Relaxed structures: MgZnSe2

In MgZnSe2, one Mg atom in 8 was replaced by Fe, Ga or In. All runs used one cell of 32 atoms, in which the atoms and the lattice relaxed.

Fe substituting for Mg in MgZnSe2 (P-4m2), 1 in 8, spin-polarized, relaxed in PBE (GPAW):
{"group": "I-42m", "cell": {"a": 11.654, "c": 11.755}, "sites": [["Fe", "2a", 0, 0, 0], ["Mg", "2b", 0, 0, 0.5], ["Mg", "4c", 0, 0.5, 0], ["Mg", "8i", 0.2471, 0.2471, 0.9997], ["Se", "8i", 0.1189, 0.1189, 0.1279], ["Se", "8i", 0.1264, 0.1264, 0.6296], ["Se", "16j", 0.1249, 0.3745, 0.3684], ["Zn", "16j", 0.0006, 0.2487, 0.7506]]}

Ga substituting for Mg in MgZnSe2 (P-4m2), 1 in 8, spin-polarized, relaxed in PBE (GPAW):
{"group": "I-42m", "cell": {"a": 11.72, "c": 11.819}, "sites": [["Ga", "2a", 0, 0, 0], ["Mg", "2b", 0, 0, 0.5], ["Mg", "4c", 0, 0.5, 0], ["Mg", "8i", 0.2499, 0.2499, 0.9997], ["Se", "8i", 0.1252, 0.1252, 0.6305], ["Se", "8i", 0.1259, 0.1259, 0.1338], ["Se", "16j", 0.1243, 0.3745, 0.8694], ["Zn", "16j", 0.0004, 0.251, 0.7484]]}

In substituting for Mg in MgZnSe2 (P-4m2), 1 in 8, relaxed in PBE (GPAW):
{"group": "I-42m", "cell": {"a": 11.771, "c": 11.871}, "sites": [["In", "2a", 0, 0, 0], ["Mg", "2b", 0, 0, 0.5], ["Mg", "4c", 0, 0.5, 0], ["Mg", "8i", 0.2487, 0.2487, 0.4993], ["Se", "8i", 0.1247, 0.1247, 0.6307], ["Se", "8i", 0.1303, 0.1303, 0.1385], ["Se", "16j", 0.1234, 0.3741, 0.8701], ["Zn", "16j", 0.0007, 0.2527, 0.7466]]}
